Crystal record: RbNiAsO4 (R-3)

The starting structure is that of KNiAsO4 (R-3), with K replaced by Rb.

Method
VASP relaxed the atoms and the lattice in PBE+U, with PBE PAW potentials (O, Ni_pv, As, Rb_sv), a 520 eV cutoff, Gaussian smearing of 0.05 eV, U = 6.2 eV on Ni d and 5×5×5 k-points along the computed cell's own vectors. r2SCAN was run once at that geometry, with no U, from the same starting spins. The spins are collinear and spin–orbit coupling is left out, so no moment has an orbital part. An atom's moment is the part within a sphere round it, so the atoms' moments needn't add up to the cell's. In a test, such moments on V to Ni lay typically 0.2 to 0.4 μB from measured ordered moments. In a test, a search of spin orders like the one below ended with antiparallel spins for three in four known antiferromagnets, and with parallel ones for seven in eight ferromagnets.

Computing times, on virtual CPUs of a shared server
Method | k-points | Work | Runs | Total CPU time
PBE+U (VASP) | 5×5×5 | 1 cell of 14 atoms, relaxed | 7 | 4.2 h
r2SCAN (VASP) | 5×5×5 | 1 cell of 14 atoms, fixed geometry | 1 | 22 min
A total includes any relaxation, mostly from another method's geometry, and further runs for band edges, spin states, other properties or references, whose cells and meshes can differ.

The PBE+U formation energy is against the pure elements, each relaxed by the same method but with no U on Ni. It includes the fitted corrections of Wang et al. (2021) that the Materials Project uses: −0.687 eV for each O and −2.541 eV for each Ni. In a test on known compounds, such values lay typically 0.05 eV per atom from measured enthalpies, and over 0.18 in one case of ten. It doesn't show whether the crystal is stable against other compounds.

Structure
The crystal is trigonal (R-3). Its 14-atom cell in extended XYZ format, in Å:
14
Lattice="2.5471 4.4117 0 -2.5471 4.4117 0 0 -2.9412 9.9915" pbc="T T T"
O 0 5.882 6.55
O 0 0 3.441
O 0.849 1.428 1.198
O 0.886 4.433 1.198
O 1.735 2.92 8.794
O -0.849 4.455 8.794
O -1.735 2.963 1.198
O -0.886 1.449 8.794
Ni 0 2.941 9.952
Ni 0 2.941 0.039
As 0 0 1.736
As 0 5.882 8.256
Rb 0 0 6.317
Rb 0 5.882 3.674

Spin moments in μB, in the same order of atoms:
PBE+U: 0.00 0.00 0.00 0.00 0.00 0.00 0.00 0.00 1.80 −1.80 0.00 0.00 0.00 0.00
r2SCAN: 0.00 0.00 0.00 0.00 0.00 0.00 0.00 0.00 1.69 −1.69 0.00 0.00 0.00 0.00

Results
Net spin moment of the 14-atom cell: PBE+U gives 0.00 μB, r2SCAN gives 0.00 μB
Formation energy: PBE+U gives −1.792 eV/atom
Volume: PBE+U gives 16.04 Å³ per atom

In PBE+U the state given has antiparallel spins that cancel, and a gap at the computed k-points. Its spins started with sizes of 3 μB on Ni. The crystal was first relaxed from a start with parallel spins, and two other patterns of signs were then tried at that geometry. The lower lay 3 meV per atom of Ni below the first state, so it was relaxed in its turn and is the one given. The first had parallel spins, with a net moment of 4.00 μB for this cell. So small a difference leaves the true order open. The relaxation kept the symmetry of the atoms and their starting spins. Any distortions of under 0.02 Å were then averaged out.